Relaxed structures: ZrAuGa2

One point defect at a time was put into ZrAuGa2: Ga vacancy; Au vacancy; Zr-on-Au antisite. The perfect cell has 32 atoms. Its lattice was held, and the atoms relaxed.

ZrAuGa2 (P4/mmm), relaxed in r2SCAN+SOC:
{"group": "P4/mmm", "cell": {"a": 4.181, "c": 3.979}, "sites": [["Au", "1c", 0.5, 0.5, 0], ["Ga", "2e", 0, 0.5, 0.5], ["Zr", "1a", 0, 0, 0]]}

A neutral Ga vacancy in ZrAuGa2 (P4/mmm), 32-atom cell, relaxed in r2SCAN:
{"group": "Immm", "cell": {"a": 8.385, "b": 8.385, "c": 15.889}, "sites": [["Au", "8l", 0, 0.245, 0.1241], ["Au", "8l", 0, 0.2489, 0.3748], ["Ga", "2b", 0, 0.5, 0.5], ["Ga", "2c", 0, 0, 0.5], ["Ga", "2d", 0, 0.5, 0], ["Ga", "4i", 0, 0, 0.2477], ["Ga", "4j", 0, 0.5, 0.2499], ["Ga", "8k", 0.25, 0.25, 0.25], ["Ga", "8n", 0.2337, 0.2452, 0], ["Zr", "8m", 0.2484, 0.5, 0.3764], ["Zr", "8m", 0.2494, 0.5, 0.1253]]}

A neutral Ga vacancy in ZrAuGa2 (P4/mmm), 32-atom cell, relaxed in PBEsol:
{"group": "Immm", "cell": {"a": 8.328, "b": 8.328, "c": 15.766}, "sites": [["Au", "8l", 0, 0.2452, 0.1242], ["Au", "8l", 0, 0.2491, 0.3752], ["Ga", "2b", 0, 0.5, 0.5], ["Ga", "2c", 0, 0, 0.5], ["Ga", "2d", 0, 0.5, 0], ["Ga", "4i", 0, 0, 0.2483], ["Ga", "4j", 0, 0.5, 0.25], ["Ga", "8k", 0.25, 0.25, 0.25], ["Ga", "8n", 0.2348, 0.2447, 0], ["Zr", "8m", 0.2488, 0.5, 0.3761], ["Zr", "8m", 0.2493, 0.5, 0.1251]]}

A neutral Ga vacancy in ZrAuGa2 (P4/mmm), 32-atom cell, relaxed in r2SCAN+SOC:
{"group": "Immm", "cell": {"a": 8.362, "b": 8.362, "c": 15.915}, "sites": [["Au", "8l", 0, 0.2458, 0.1245], ["Au", "8l", 0, 0.2494, 0.3747], ["Ga", "2b", 0, 0.5, 0.5], ["Ga", "2c", 0, 0, 0.5], ["Ga", "2d", 0, 0.5, 0], ["Ga", "4i", 0, 0, 0.2478], ["Ga", "4j", 0, 0.5, 0.25], ["Ga", "8k", 0.25, 0.25, 0.25], ["Ga", "8n", 0.2326, 0.2449, 0], ["Zr", "8m", 0.2489, 0.5, 0.3764], ["Zr", "8m", 0.2497, 0.5, 0.1252]]}

A neutral Au vacancy in ZrAuGa2 (P4/mmm), 32-atom cell, relaxed in r2SCAN:
{"group": "I4/mmm", "cell": {"a": 8.385, "c": 15.889}, "sites": [["Au", "2a", 0, 0, 0], ["Au", "4c", 0, 0.5, 0], ["Au", "4d", 0, 0.5, 0.25], ["Au", "4e", 0, 0, 0.2459], ["Ga", "16n", 0, 0.2444, 0.3756], ["Ga", "16n", 0, 0.2516, 0.1239], ["Zr", "8f", 0.25, 0.25, 0.25], ["Zr", "8h", 0.2451, 0.2451, 0.5]]}

A neutral Au vacancy in ZrAuGa2 (P4/mmm), 32-atom cell, relaxed in PBEsol:
{"group": "I4/mmm", "cell": {"a": 8.328, "c": 15.766}, "sites": [["Au", "2a", 0, 0, 0], ["Au", "4c", 0, 0.5, 0], ["Au", "4d", 0, 0.5, 0.25], ["Au", "4e", 0, 0, 0.246], ["Ga", "16n", 0, 0.2447, 0.3757], ["Ga", "16n", 0, 0.2516, 0.1239], ["Zr", "8f", 0.25, 0.25, 0.25], ["Zr", "8h", 0.2455, 0.2455, 0.5]]}

A neutral Au vacancy in ZrAuGa2 (P4/mmm), 32-atom cell, relaxed in r2SCAN+SOC:
{"group": "I4/mmm", "cell": {"a": 8.362, "c": 15.915}, "sites": [["Au", "2a", 0, 0, 0], ["Au", "4c", 0, 0.5, 0], ["Au", "4d", 0, 0.5, 0.25], ["Au", "4e", 0, 0, 0.2458], ["Ga", "16n", 0, 0.2448, 0.3755], ["Ga", "16n", 0, 0.2514, 0.1238], ["Zr", "8f", 0.25, 0.25, 0.25], ["Zr", "8h", 0.2453, 0.2453, 0.5]]}

A neutral Zr-on-Au antisite in ZrAuGa2 (P4/mmm), 32-atom cell, relaxed in r2SCAN:
{"group": "I4mm", "cell": {"a": 8.385, "c": 15.889}, "sites": [["Au", "2a", 0, 0, 0.0352], ["Au", "2a", 0, 0, 0.5049], ["Au", "2a", 0, 0, 0.7454], ["Au", "4b", 0, 0.5, 0.2627], ["Au", "4b", 0, 0.5, 0.4955], ["Ga", "8d", 0, 0.237, 0.3724], ["Ga", "8d", 0, 0.2458, 0.8757], ["Ga", "8d", 0, 0.2466, 0.6218], ["Ga", "8d", 0, 0.2862, 0.1254], ["Zr", "2a", 0, 0, 0.221], ["Zr", "8c", 0.2464, 0.2464, 0.7481], ["Zr", "8c", 0.2468, 0.2468, 0.9977]]}

A neutral Zr-on-Au antisite in ZrAuGa2 (P4/mmm), 32-atom cell, relaxed in PBEsol:
{"group": "I4mm", "cell": {"a": 8.328, "c": 15.766}, "sites": [["Au", "2a", 0, 0, 0.034], ["Au", "2a", 0, 0, 0.5043], ["Au", "2a", 0, 0, 0.7455], ["Au", "4b", 0, 0.5, 0.2622], ["Au", "4b", 0, 0.5, 0.4941], ["Ga", "8d", 0, 0.2379, 0.3728], ["Ga", "8d", 0, 0.2447, 0.8758], ["Ga", "8d", 0, 0.2467, 0.6223], ["Ga", "8d", 0, 0.2855, 0.1251], ["Zr", "2a", 0, 0, 0.2215], ["Zr", "8c", 0.2471, 0.2471, 0.7482], ["Zr", "8c", 0.2471, 0.2471, 0.9982]]}

A neutral Zr-on-Au antisite in ZrAuGa2 (P4/mmm), 32-atom cell, relaxed in r2SCAN+SOC:
{"group": "I4mm", "cell": {"a": 8.362, "c": 15.915}, "sites": [["Au", "2a", 0, 0, 0.0363], ["Au", "2a", 0, 0, 0.5048], ["Au", "2a", 0, 0, 0.7455], ["Au", "4b", 0, 0.5, 0.263], ["Au", "4b", 0, 0.5, 0.4957], ["Ga", "8d", 0, 0.2373, 0.3724], ["Ga", "8d", 0, 0.246, 0.6217], ["Ga", "8d", 0, 0.2461, 0.8756], ["Ga", "8d", 0, 0.287, 0.1255], ["Zr", "2a", 0, 0, 0.2206], ["Zr", "8c", 0.246, 0.246, 0.748], ["Zr", "8c", 0.2465, 0.2465, 0.9977]]}
